Relaxed structures: TiSi7C8

One point defect at a time was put into TiSi7C8: C-on-Si antisite (site 5 of 7); Ti interstitial. The perfect cell has 64 atoms. Its lattice was held, and the atoms relaxed.

TiSi7C8 (Cm), relaxed in HSE06:
{"group": "Cm", "cell": {"a": 21.071, "b": 3.097, "c": 5.379, "beta": 104.73}, "sites": [["C", "2a", 0.0012, 0.5, 0.5033], ["C", "2a", 0.1228, 0.5, 0.2896], ["C", "2a", 0.1253, 0, 0.7915], ["C", "2a", 0.2454, 0, 0.26], ["C", "2a", 0.2478, 0.5, 0.7347], ["C", "2a", 0.3751, 0, 0.7075], ["C", "2a", 0.3812, 0.5, 0.2148], ["C", "2a", 0.5, 0.5, 0.9973], ["Si", "2a", 0.0302, 0.5, 0.1969], ["Si", "2a", 0.032, 0, 0.6983], ["Si", "2a", 0.1537, 0, 0.1552], ["Si", "2a", 0.1551, 0.5, 0.6527], ["Si", "2a", 0.2808, 0, 0.6146], ["Si", "2a", 0.407, 0.5, 0.9048], ["Si", "2a", 0.4085, 0, 0.41], ["Ti", "2a", 0.2821, 0.5, 0.1167]]}

TiSi7C8 (Cm), relaxed in r2SCAN+D3(BJ)-ATM:
{"group": "Cm", "cell": {"a": 21.059, "b": 3.097, "c": 5.372, "beta": 104.74}, "sites": [["C", "2a", 0.0012, 0.5, 0.5033], ["C", "2a", 0.1227, 0.5, 0.2892], ["C", "2a", 0.1253, 0, 0.7913], ["C", "2a", 0.2452, 0, 0.2606], ["C", "2a", 0.2476, 0.5, 0.7337], ["C", "2a", 0.3751, 0, 0.7077], ["C", "2a", 0.3815, 0.5, 0.2153], ["C", "2a", 0.5, 0.5, 0.9972], ["Si", "2a", 0.0302, 0.5, 0.1968], ["Si", "2a", 0.032, 0, 0.6982], ["Si", "2a", 0.1537, 0, 0.1551], ["Si", "2a", 0.1552, 0.5, 0.6526], ["Si", "2a", 0.2808, 0, 0.6148], ["Si", "2a", 0.407, 0.5, 0.905], ["Si", "2a", 0.4085, 0, 0.4102], ["Ti", "2a", 0.2821, 0.5, 0.1168]]}
